Computed properties of SnZr3S4Se4 (P3m1)

This crystal was derived from HfZr3S4Se4 (P3m1; itself made from ZrSSe by substitution) by replacing Hf by Sn.

How was it computed?
VASP relaxed the cell in r2SCAN+D3(BJ), with PBE PAW potentials (S, Se, Zr_sv, Sn_d), a 450 eV cutoff, Gaussian smearing of 0.1 eV. That geometry also served for LDA (GPAW). A copy was also relaxed with rev-vdW-DF2 (VASP).

Computing times, on virtual CPUs of a shared Intel Xeon server
Method | k-points | One run
r2SCAN+D3(BJ) (VASP) | 5×5×5 | not given
r2SCAN+D3(BJ) (GPAW) | 5×5×5 | 9.4 min on 8 CPUs
rev-vdW-DF2 (VASP) | 5×5×5 | not given
LDA (GPAW) | 5×5×5 | 3.5 min on 2 CPUs
r2SCAN+rVV10 (VASP) | 5×5×5 | not given
HSE06+D3(BJ) (VASP) | 6×6×6 | not given
One run is the wall time to compute the 12-atom cell from scratch, at fixed geometry with those k-points, plus any analysis of its bands, orbitals and charges, which differs between methods. HSE06+D3(BJ) (VASP) takes its exact exchange from every second k-point along each axis.

The formation energy's elemental references include the S8 molecule. The density of states is a broadened average over interpolated bands, and can be 20% or more from the value at the Fermi level itself.

Where are the atoms?
The crystal is trigonal (P3m1). Its primitive cell in fractional coordinates:
a, b, c = 7.493, 7.493, 6.049 Å; α, β, γ = 90°, 90°, 120°
S 0.1606 0.3212 0.238
S 0.1606 0.8394 0.238
S 0.6667 0.3333 0.2526
S 0.6788 0.8394 0.238
Se 0.351 0.1755 0.7415
Se 0.3333 0.6667 0.7588
Se 0.8245 0.1755 0.7415
Se 0.8245 0.649 0.7415
Zr 0.0033 0.5017 0.0289
Zr 0.4983 0.9967 0.0289
Zr 0.4983 0.5017 0.0289
Sn 0 0 0.9633

What does the calculation predict?
Property | r2SCAN+D3(BJ) | rev-vdW-DF2 | LDA
Formation energy (eV/atom) | −1.374 | −1.221 | n/a
Volume per atom (Å³) | 24.51 | 24.44 | n/a
Density of states within 0.4 eV of E_F (states/eV per atom) | 0.14 | 0.18 | 0.19

It has no band gap in r2SCAN+D3(BJ), and the states at the Fermi level are mainly Se p and S p. The tight-binding model GFN1-xTB disagrees on the volume per atom, giving 21.71 Å³.